Relaxed structures: C12H8N4O2

In C12H8N4O2, every H atom was replaced by F or Cl. Each began in the structure of C12H8N4O2, and the atoms and the lattice relaxed within its symmetry.

C12H8N4O2 (C2/m), relaxed in r2SCAN+D3(BJ):
{"group": "C2/m", "cell": {"a": 7.942, "b": 6.154, "c": 10.133, "beta": 99.35}, "sites": [["C", "4i", 0.0741, 0, 0.7946], ["C", "4i", 0.088, 0.5, 0.6359], ["C", "4i", 0.1031, 0.5, 0.3953], ["C", "4i", 0.1451, 0.5, 0.156], ["C", "4i", 0.1808, 0.5, 0.5241], ["C", "4i", 0.2114, 0, 0.9024], ["H", "4i", 0.0115, 0.5, 0.1166], ["H", "4i", 0.0615, 0, 0.2034], ["H", "4i", 0.1814, 0, 0.4515], ["H", "4i", 0.2069, 0, 0.0081], ["N", "4i", 0.127, 0, 0.6776], ["N", "4i", 0.1985, 0.5, 0.292], ["O", "4i", 0.1653, 0.5, 0.7511]]}

C12H8N4O2 (C2/m), relaxed in rVV10:
{"group": "C2/m", "cell": {"a": 7.951, "b": 6.164, "c": 10.148, "beta": 99.34}, "sites": [["C", "4i", 0.0722, 0, 0.7974], ["C", "4i", 0.0886, 0.5, 0.6366], ["C", "4i", 0.1034, 0.5, 0.3948], ["C", "4i", 0.1456, 0.5, 0.154], ["C", "4i", 0.1818, 0.5, 0.5243], ["C", "4i", 0.2106, 0, 0.9052], ["H", "4i", 0.0111, 0.5, 0.1147], ["H", "4i", 0.064, 0, 0.2], ["H", "4i", 0.1796, 0, 0.4514], ["H", "4i", 0.2068, 0, 0.0114], ["N", "4i", 0.124, 0, 0.679], ["N", "4i", 0.1994, 0.5, 0.2908], ["O", "4i", 0.1667, 0.5, 0.7529]]}

C12H8N4O2 (C2/m), relaxed in HSE06+D3(BJ):
{"group": "C2/m", "cell": {"a": 7.929, "b": 6.345, "c": 10.196, "beta": 98.88}, "sites": [["C", "4i", 0.0761, 0, 0.7956], ["C", "4i", 0.0879, 0.5, 0.634], ["C", "4i", 0.103, 0.5, 0.3951], ["C", "4i", 0.1439, 0.5, 0.1575], ["C", "4i", 0.1805, 0.5, 0.5218], ["C", "4i", 0.2133, 0, 0.9017], ["H", "4i", 0.0103, 0.5, 0.119], ["H", "4i", 0.0595, 0, 0.2015], ["H", "4i", 0.1817, 0, 0.4548], ["H", "4i", 0.2088, 0, 0.0067], ["N", "4i", 0.1294, 0, 0.6798], ["N", "4i", 0.1978, 0.5, 0.2916], ["O", "4i", 0.1653, 0.5, 0.7468]]}

C12F8N4O2 (C2/m), unstable to distortion according to a learned potential, relaxed in rVV10:
{"group": "C2/m", "cell": {"a": 10.358, "b": 5.776, "c": 10.041, "beta": 91.63}, "sites": [["C", "4i", 0.0353, 0.5, 0.6392], ["C", "4i", 0.1016, 0, 0.7612], ["C", "4i", 0.1047, 0.5, 0.3983], ["C", "4i", 0.1322, 0.5, 0.5319], ["C", "4i", 0.1768, 0, 0.8795], ["C", "4i", 0.1977, 0.5, 0.1619], ["F", "4i", 0.0274, 0, 0.2513], ["F", "4i", 0.0954, 0.5, 0.0808], ["F", "4i", 0.1403, 0, 0.0066], ["F", "4i", 0.2476, 0, 0.4155], ["N", "4i", 0.1708, 0, 0.6536], ["N", "4i", 0.2003, 0.5, 0.3007], ["O", "4i", 0.0767, 0.5, 0.755]]}

C12F8N4O2 (C2/m), unstable to distortion according to a learned potential, relaxed in HSE06+D3(BJ):
{"group": "C2/m", "cell": {"a": 10.168, "b": 6.008, "c": 10.472, "beta": 91.15}, "sites": [["C", "4i", 0.0395, 0.5, 0.6305], ["C", "4i", 0.1032, 0.5, 0.399], ["C", "4i", 0.1065, 0, 0.7629], ["C", "4i", 0.1349, 0.5, 0.5245], ["C", "4i", 0.1858, 0, 0.8733], ["C", "4i", 0.189, 0.5, 0.1709], ["F", "4i", 0.0222, 0, 0.2436], ["F", "4i", 0.0838, 0.5, 0.0996], ["F", "4i", 0.1515, 0, 0.9937], ["F", "4i", 0.2446, 0, 0.4295], ["N", "4i", 0.1742, 0, 0.6593], ["N", "4i", 0.1963, 0.5, 0.3023], ["O", "4i", 0.0851, 0.5, 0.7376]]}

C12Cl8N4O2 (C2/m), unstable to distortion according to a learned potential, relaxed in rVV10:
{"group": "C2/m", "cell": {"a": 9.261, "b": 6.66, "c": 13.082, "beta": 90.61}, "sites": [["C", "4i", 0.0651, 0.5, 0.4025], ["C", "4i", 0.0953, 0.5, 0.5953], ["C", "4i", 0.1175, 0, 0.2315], ["C", "4i", 0.1449, 0.5, 0.7958], ["C", "4i", 0.1548, 0.5, 0.4995], ["C", "4i", 0.2222, 0, 0.1541], ["Cl", "4i", 0.0093, 0.5, 0.1339], ["Cl", "4i", 0.0667, 0, 0.7824], ["Cl", "4i", 0.1653, 0, 0.5321], ["Cl", "4i", 0.1895, 0, 0.0255], ["N", "4i", 0.175, 0.5, 0.6892], ["N", "4i", 0.1766, 0, 0.3232], ["O", "4i", 0.1279, 0.5, 0.3205]]}

C12Cl8N4O2 (C2/m), unstable to distortion according to a learned potential, relaxed in HSE06+D3(BJ):
{"group": "C2/m", "cell": {"a": 9.33, "b": 6.84, "c": 13.124, "beta": 91.2}, "sites": [["C", "4i", 0.0631, 0.5, 0.4042], ["C", "4i", 0.0954, 0.5, 0.5946], ["C", "4i", 0.1214, 0, 0.2344], ["C", "4i", 0.1453, 0.5, 0.7922], ["C", "4i", 0.1531, 0.5, 0.5005], ["C", "4i", 0.2237, 0, 0.1577], ["Cl", "4i", 0.0055, 0.5, 0.1395], ["Cl", "4i", 0.0593, 0, 0.7799], ["Cl", "4i", 0.1714, 0, 0.5307], ["Cl", "4i", 0.1911, 0, 0.031], ["N", "4i", 0.1741, 0.5, 0.6876], ["N", "4i", 0.1817, 0, 0.3243], ["O", "4i", 0.124, 0.5, 0.3244]]}
